Monoclinic Li2GeS3 from first principles

Li2GeS3 was derived from Cu2GeS3 (Cc) by replacing Cu by Li.

How was it computed?
Structure relaxed by PBE in a DFT program. Also run on that structure: the hybrid HSE06. Relaxed separately: the machine-learned potential PET-OMat-S+D3(BJ) and r2SCAN.

Computing times, on virtual CPUs of a shared Intel Xeon (Granite Rapids) server
Method | k-points | One run
PBE | 5×5×4 | 2.2 min on 1 CPU
r2SCAN | 5×5×4 | 90 s on 1 CPU
HSE06 | 3×3×2 | 5.3 min on 1 CPU
PET-OMat-S+D3(BJ) | n/a | under 1 s on 1 CPU
One run is the wall time to compute the 12-atom cell from scratch, at fixed geometry with those k-points, plus any analysis of its bands, orbitals and charges, which differs between methods.

The formation energy's elemental references include the S8 molecule.

What does the calculation predict?
Method | Band gap (eV) | Formation energy (eV/atom) | Volume per atom (Å³) | Bulk modulus (GPa)
PBE | 2.39 | −0.911 | 20.79 | n/a
HSE06 | 3.47 | n/a | n/a | n/a
PET-OMat-S+D3(BJ) | n/a | −1.014 | 19.52 | 39
r2SCAN | 2.93 | −1.049 | 20.31 | n/a

In PBE the gap is direct; the valence edge is mainly S p; the conduction edge is mainly S p and Ge s.

What is known of its stability?
At 0 K, PET-OMat-S+D3(BJ) finds no imaginary vibration at the zone centre.

Where are the atoms?
{"space_group": "Cc (No. 9)", "abc_angstrom": [6.656, 11.972, 6.489], "angles": [90, 105.18, 90], "sites": [["S", "4a", 0.0001, 0.7325, 0.0184], ["S", "4a", 0.0172, 0.0812, 0.0306], ["S", "4a", 0.4912, 0.073, 0.4858], ["Li", "4a", 0.3942, 0.4084, 0.1448], ["Li", "4a", 0.374, 0.7489, 0.14], ["Ge", "4a", 0.3572, 0.0835, 0.1154]]}

Li has 4 S at 2.39 to 2.62 Å; Ge has 4 S at 2.18 to 2.34 Å.